CaPdO3 (P6322)

The starting structure is a calculated one from the Alexandria database (agm002170984).

How was it computed?
The geometry is from HSE06 (VASP, 520 eV cutoff) under symmetry constraints. Values from r2SCAN (VASP) and the machine-learned potential SevenNet-0 follow a separate relaxation.

Computing times, on virtual CPUs of a shared Intel Xeon server
Method | k-points | One run
HSE06 (VASP) | 3×3×3 | not given
r2SCAN (VASP) | 6×6×5 | not given
SCAN (GPAW) | 6×6×5 | 5.3 min on 4 CPUs
B3PW91 (VASP) | 3×3×3 | not given
SevenNet-0 | n/a | under 1 s on 1 CPU
PBEsol+DMFT (w2dynamics) | 8×8×8 | not given
One run is the wall time to compute the 10-atom cell from scratch, at fixed geometry with those k-points, plus any analysis of its bands, orbitals and charges, which differs between methods. Semilocal runs correct the energies, forces and stresses of HSE06 (VASP) for a coarse k-mesh, and a single run's time leaves them out. DMFT's k-points and times are for primitive cells, which can have fewer atoms, and one run covers its bands and all the iterations of its loop.

For the thermal conductivity, force constants were fitted to randomly displaced supercells, with k-meshes of their own, for the phonons' Boltzmann equation with three-phonon, four-phonon and isotope scattering. The crystal is perfect, ordered and at its 0 K volume, and conduction and scattering by electrons are left out. With r2SCAN or PBEsol, half of about 90 measured crystals came within a fifth and nine in ten within a factor of 2, not counting the softest and most anharmonic, for which no value is given. Where no program gave Born charges under r2SCAN, PBEsol's were used, which in eleven tests changed a value by up to 4%. The HSE06 k-mesh is coarse, which can put its gap about 0.05 eV off.

Where are the atoms?
The crystal is hexagonal (P6322). Its primitive cell in extended XYZ format, in Å:
10
Lattice="5.4479 0 0 -2.7239 4.718 0 0 0 5.2783" pbc="T T T"
O 3.951 0 2.639
O 1.976 3.422 0
O -1.976 3.422 2.639
O 1.497 0 0
O 0.748 1.296 2.639
O -0.748 1.296 0
Ca 0 3.145 3.959
Ca 2.724 1.573 1.32
Pd 0 0 3.959
Pd 0 0 1.32

What does the calculation predict?
Property | HSE06 | r2SCAN | SevenNet-0
Band gap (eV) | 3.52 | 1.95 | n/a
Formation energy (eV/atom) | −1.500 | −1.681 | −1.453
Volume per atom (Å³) | 13.57 | 13.62 | 13.91
Mean lattice thermal conductivity at 300 K (W/(m K)) | n/a | 24.0 | n/a

In HSE06 the gap is indirect. Dynamical mean-field theory (PBEsol+DMFT in w2dynamics; U = 5.2 eV and J = 0.7 eV on Pd d; a static U of 8 eV on O p) describes the paramagnet at 600 K. Such results depend on U and J, and a gap is typically 0.6 eV off. The paramagnet is an insulator, whose states are 49% Pd d just below the gap and 50% just above. It has a gap of about 2.8 eV and no large unscreened d moment.

What is known of its stability?
At 0 K, PBEsol in the program VASP finds no imaginary vibration at the zone centre.